Relaxed structures: SrSi

In SrSi, every Sr atom was replaced by Ca, Y or Ba. Each began in the structure of SrSi, and the atoms and the lattice relaxed within its symmetry.

BaSi (Cmcm), relaxed in PBE (VASP):
{"group": "Cmcm", "cell": {"a": 5.043, "b": 12.194, "c": 4.149}, "sites": [["Ba", "4c", 0, 0.3599, 0.75], ["Si", "4c", 0, 0.0572, 0.75]]}

CaSi (Cmcm), held on the lattice of SrSi, relaxed in PBE (VASP):
{"group": "Cmcm", "cell": {"a": 4.82, "b": 11.387, "c": 4.048}, "sites": [["Ca", "4c", 0, 0.3647, 0.75], ["Si", "4c", 0, 0.0665, 0.75]]}
